Tetragonal Mo5Pt4Mn from first principles

This crystal was modelled from Fe5Pt4Ni (P4/mmm; itself made from FePt by substitution) by replacing Ni by Mn, then replacing Fe by Mo.

Our DFT code relaxed the cell in PBEsol, with our DFT code's soft PAW datasets, plane waves to 420 eV, Gaussian smearing of 0.1 eV. A copy was also relaxed with the hybrid HSE06 (our DFT code) and the machine-learned potential MACE-MPA-0.

Computing times, on virtual CPUs of a shared AMD EPYC server
Method | k-points | One run
PBEsol (our DFT code) | 11×11×2 | 47 s on 1 CPU
r2SCAN (VASP) | 11×11×2 | not given
HSE06 (our DFT code) | 10×10×2 | 35 s on 6 CPUs
MACE-MPA-0 | n/a | under 1 s on 1 CPU
One run is the wall time to compute the 10-atom cell from scratch, at fixed geometry with those k-points, plus any analysis of its bands, orbitals and charges, which differs between methods.

PBEsol: This metal's phonons change too much with the k-mesh or smearing to give. The properties listed below are for a state with no moment on Mn. The formation energy's elemental references include antiferromagnetic fcc Mn. HSE06 tends to make a metal's bands too wide and its moments too large, so a GGA is often nearer to measurement. The density of states is a broadened average over interpolated bands, and can be 20% or more from the value at the Fermi level itself.

Property | PBEsol | HSE06 | MACE-MPA-0
Formation energy (eV/atom) | −0.222 | −0.015 | −0.204
Volume per atom (Å³) | 14.50 | 14.52 | 14.88
Bulk modulus (GPa) | 297 | n/a | 261
Density of states at E_F (states/eV per atom) | 0.85 | 0.62 | n/a
Shear modulus (GPa) | 149 | n/a | 111
Debye temperature from elasticity (K) | 428 | n/a | 373

It has no band gap in PBEsol, and the states at the Fermi level are mainly Mo d and Pt d. It has none in HSE06 either.

At 0 K, PBEsol finds no imaginary vibration at the zone centre.

The crystal is tetragonal (P4/mmm). Its primitive cell in fractional coordinates:
a, b, c = 2.7, 2.7, 19.898 Å; α, β, γ = 90°, 90°, 90°
Mo 0 0 0
Mo 0 0 0.2061
Mo 0 0 0.4134
Mo 0 0 0.5866
Mo 0 0 0.7939
Mn 0.5 0.5 0.5
Pt 0.5 0.5 0.1026
Pt 0.5 0.5 0.3063
Pt 0.5 0.5 0.6937
Pt 0.5 0.5 0.8974